Relaxed structures: Ba2STe

In Ba2STe, every Ba atom was replaced by Ca or Sr. Each began in the structure of Ba2STe, and the atoms and the lattice relaxed within its symmetry.

Ba2STe (P4/mmm), relaxed in PBEsol+D3(BJ) (GPAW):
{"group": "P4/mmm", "cell": {"a": 4.667, "c": 6.607}, "sites": [["Ba", "1a", 0, 0, 0], ["Ba", "1d", 0.5, 0.5, 0.5], ["S", "1c", 0.5, 0.5, 0], ["Te", "1b", 0, 0, 0.5]]}

Ba2STe (P4/mmm), relaxed in SG4 (VASP):
{"group": "P4/mmm", "cell": {"a": 4.714, "c": 6.676}, "sites": [["Ba", "1a", 0, 0, 0], ["Ba", "1d", 0.5, 0.5, 0.5], ["S", "1c", 0.5, 0.5, 0], ["Te", "1b", 0, 0, 0.5]]}

Ba2STe (P4/mmm), relaxed in vdW-DF-C09 (SIESTA):
{"group": "P4/mmm", "cell": {"a": 4.712, "c": 6.671}, "sites": [["Ba", "1a", 0, 0, 0], ["Ba", "1d", 0.5, 0.5, 0.5], ["S", "1c", 0.5, 0.5, 0], ["Te", "1b", 0, 0, 0.5]]}

Ca2STe (P4/mmm), relaxed in PBEsol+D3(BJ) (GPAW):
{"group": "P4/mmm", "cell": {"a": 4.188, "c": 5.923}, "sites": [["Ca", "1a", 0, 0, 0], ["Ca", "1d", 0.5, 0.5, 0.5], ["S", "1c", 0.5, 0.5, 0], ["Te", "1b", 0, 0, 0.5]]}

Ca2STe (P4/mmm), relaxed in SG4 (VASP):
{"group": "P4/mmm", "cell": {"a": 4.246, "c": 6.007}, "sites": [["Ca", "1a", 0, 0, 0], ["Ca", "1d", 0.5, 0.5, 0.5], ["S", "1c", 0.5, 0.5, 0], ["Te", "1b", 0, 0, 0.5]]}

Ca2STe (P4/mmm), relaxed in vdW-DF-C09 (SIESTA):
{"group": "P4/mmm", "cell": {"a": 4.248, "c": 6.004}, "sites": [["Ca", "1a", 0, 0, 0], ["Ca", "1d", 0.5, 0.5, 0.5], ["S", "1c", 0.5, 0.5, 0], ["Te", "1b", 0, 0, 0.5]]}

Sr2STe (P4/mmm), relaxed in SG4 (VASP):
{"group": "P4/mmm", "cell": {"a": 4.476, "c": 6.336}, "sites": [["S", "1c", 0.5, 0.5, 0], ["Sr", "1a", 0, 0, 0], ["Sr", "1d", 0.5, 0.5, 0.5], ["Te", "1b", 0, 0, 0.5]]}

Sr2STe (P4/mmm), held on the lattice of Ba2STe, relaxed in PBEsol+D3(BJ) (GPAW):
{"group": "P4/mmm", "cell": {"a": 4.668, "c": 6.608}, "sites": [["S", "1c", 0.5, 0.5, 0], ["Sr", "1a", 0, 0, 0], ["Sr", "1d", 0.5, 0.5, 0.5], ["Te", "1b", 0, 0, 0.5]]}

Sr2STe (P4/mmm), held on the lattice of Ba2STe, relaxed in SG4 (VASP):
{"group": "P4/mmm", "cell": {"a": 4.714, "c": 6.676}, "sites": [["S", "1c", 0.5, 0.5, 0], ["Sr", "1a", 0, 0, 0], ["Sr", "1d", 0.5, 0.5, 0.5], ["Te", "1b", 0, 0, 0.5]]}

Sr2STe (P4/mmm), held on the lattice of Ba2STe, relaxed in vdW-DF-C09 (SIESTA):
{"group": "P4/mmm", "cell": {"a": 4.712, "c": 6.671}, "sites": [["S", "1c", 0.5, 0.5, 0], ["Sr", "1a", 0, 0, 0], ["Sr", "1d", 0.5, 0.5, 0.5], ["Te", "1b", 0, 0, 0.5]]}
